Tetragonal Ta3As2 from first principles

Ta3As2 was built from V3As2 (P4/m) by replacing V by Ta.

How was it computed?
We optimised the atoms and lattice with plane-wave r2SCAN in VASP, keeping the symmetry. We then ran optB88-vdW+SOC (VASP) on the result. For comparison we relaxed it with PBEsol (GPAW) and the machine-learned potential SevenNet-l3i5.

Computing times, on virtual CPUs of a shared Intel Xeon server
Method | k-points | One run
r2SCAN (VASP) | 3×3×9 | not given
r2SCAN (GPAW) | 3×3×9 | 3.6 min on 8 CPUs
PBEsol (GPAW) | 3×3×9 | 1.8 min on 8 CPUs
optB88-vdW+SOC (VASP) | 3×3×9 | not given
rSCAN (VASP) | 3×3×9 | not given
SevenNet-l3i5 | n/a | under 1 s on 1 CPU
One run is the wall time to compute the 20-atom cell from scratch, at fixed geometry with those k-points, plus any analysis of its bands, orbitals and charges, which differs between methods.

The density of states is a broadened average over interpolated bands, and can be 20% or more from the value at the Fermi level itself.

Where are the atoms?
{"space_group": "P4/m (No. 83)", "abc_angstrom": [9.931, 9.931, 3.452], "angles": [90, 90, 90], "sites": [["Ta", "1a", 0, 0, 0], ["Ta", "1d", 0.5, 0.5, 0.5], ["Ta", "2e", 0, 0.5, 0], ["Ta", "4j", 0.325, 0.3506, 0], ["Ta", "4k", 0.2201, 0.1049, 0.5], ["As", "4j", 0.0869, 0.2553, 0], ["As", "4k", 0.477, 0.2103, 0.5]]}

What is known of its stability?
At 0 K, SevenNet-l3i5 finds no imaginary vibration in a supercell of 80 atoms.

What does the calculation predict?
Property | Method and value
Formation energy (eV/atom) | r2SCAN gives −0.451, PBEsol gives −0.449, SevenNet-l3i5 gives −0.402
Volume per atom (Å³) | r2SCAN gives 17.02, PBEsol gives 16.73, SevenNet-l3i5 gives 17.38
Bulk modulus (GPa) | SevenNet-l3i5 gives 182
Density of states within 0.4 eV of E_F (states/eV per atom) | r2SCAN gives 0.47, PBEsol gives 0.51, optB88-vdW+SOC gives 0.52

It has no band gap in r2SCAN, and the states at the Fermi level are mainly Ta d.